Relaxed structures: TaW5Mo4

Biaxial strain was applied to TaW5Mo4 in the (001) plane. Positive strain is tensile. The atoms and the rest of the lattice relaxed, so that the only stress is the imposed one.

TaW5Mo4 (P4/mmm), relaxed in PBEsol (VASP):
{"group": "P4/mmm", "cell": {"a": 3.153, "c": 15.817}, "sites": [["Mo", "2g", 0, 0, 0.2021], ["Mo", "2g", 0, 0, 0.4007], ["Ta", "1a", 0, 0, 0], ["W", "1d", 0.5, 0.5, 0.5], ["W", "2h", 0.5, 0.5, 0.104], ["W", "2h", 0.5, 0.5, 0.302]]}

TaW5Mo4 (P4/mmm), -1.5% biaxial strain in the (001) plane, relaxed in r2SCAN (VASP):
{"group": "P4/mmm", "cell": {"a": 3.126, "c": 16.122}, "sites": [["Mo", "2g", 0, 0, 0.2024], ["Mo", "2g", 0, 0, 0.4007], ["Ta", "1a", 0, 0, 0], ["W", "1d", 0.5, 0.5, 0.5], ["W", "2h", 0.5, 0.5, 0.1047], ["W", "2h", 0.5, 0.5, 0.3023]]}

TaW5Mo4 (P4/mmm), -1.5% biaxial strain in the (001) plane, relaxed in PBEsol (VASP):
{"group": "P4/mmm", "cell": {"a": 3.106, "c": 16.011}, "sites": [["Mo", "2g", 0, 0, 0.2024], ["Mo", "2g", 0, 0, 0.4007], ["Ta", "1a", 0, 0, 0], ["W", "1d", 0.5, 0.5, 0.5], ["W", "2h", 0.5, 0.5, 0.1045], ["W", "2h", 0.5, 0.5, 0.3024]]}

TaW5Mo4 (P4/mmm), +1.5% biaxial strain in the (001) plane, relaxed in r2SCAN (VASP):
{"group": "P4/mmm", "cell": {"a": 3.221, "c": 15.751}, "sites": [["Mo", "2g", 0, 0, 0.2017], ["Mo", "2g", 0, 0, 0.4006], ["Ta", "1a", 0, 0, 0], ["W", "1d", 0.5, 0.5, 0.5], ["W", "2h", 0.5, 0.5, 0.1038], ["W", "2h", 0.5, 0.5, 0.3017]]}

TaW5Mo4 (P4/mmm), +1.5% biaxial strain in the (001) plane, relaxed in PBEsol (VASP):
{"group": "P4/mmm", "cell": {"a": 3.201, "c": 15.636}, "sites": [["Mo", "2g", 0, 0, 0.2018], ["Mo", "2g", 0, 0, 0.4006], ["Ta", "1a", 0, 0, 0], ["W", "1d", 0.5, 0.5, 0.5], ["W", "2h", 0.5, 0.5, 0.1035], ["W", "2h", 0.5, 0.5, 0.3017]]}

TaW5Mo4 (P4/mmm), +3% biaxial strain in the (001) plane, relaxed in r2SCAN (VASP):
{"group": "P4/mmm", "cell": {"a": 3.269, "c": 15.583}, "sites": [["Mo", "2g", 0, 0, 0.2015], ["Mo", "2g", 0, 0, 0.4005], ["Ta", "1a", 0, 0, 0], ["W", "1d", 0.5, 0.5, 0.5], ["W", "2h", 0.5, 0.5, 0.1035], ["W", "2h", 0.5, 0.5, 0.3017]]}

TaW5Mo4 (P4/mmm), +3% biaxial strain in the (001) plane, relaxed in PBEsol (VASP):
{"group": "P4/mmm", "cell": {"a": 3.248, "c": 15.463}, "sites": [["Mo", "2g", 0, 0, 0.2016], ["Mo", "2g", 0, 0, 0.4006], ["Ta", "1a", 0, 0, 0], ["W", "1d", 0.5, 0.5, 0.5], ["W", "2h", 0.5, 0.5, 0.1034], ["W", "2h", 0.5, 0.5, 0.3017]]}

TaW5Mo4 (P4/mmm), +3% biaxial strain in the (001) plane, other dimensions held, relaxed in r2SCAN (VASP):
{"group": "P4/mmm", "cell": {"a": 3.269, "c": 15.93}, "sites": [["Mo", "2g", 0, 0, 0.2017], ["Mo", "2g", 0, 0, 0.4006], ["Ta", "1a", 0, 0, 0], ["W", "1d", 0.5, 0.5, 0.5], ["W", "2h", 0.5, 0.5, 0.104], ["W", "2h", 0.5, 0.5, 0.3019]]}

TaW5Mo4 (P4/mmm), +3% biaxial strain in the (001) plane, other dimensions held, relaxed in PBEsol (VASP):
{"group": "P4/mmm", "cell": {"a": 3.248, "c": 15.817}, "sites": [["Mo", "2g", 0, 0, 0.2018], ["Mo", "2g", 0, 0, 0.4006], ["Ta", "1a", 0, 0, 0], ["W", "1d", 0.5, 0.5, 0.5], ["W", "2h", 0.5, 0.5, 0.1038], ["W", "2h", 0.5, 0.5, 0.3018]]}
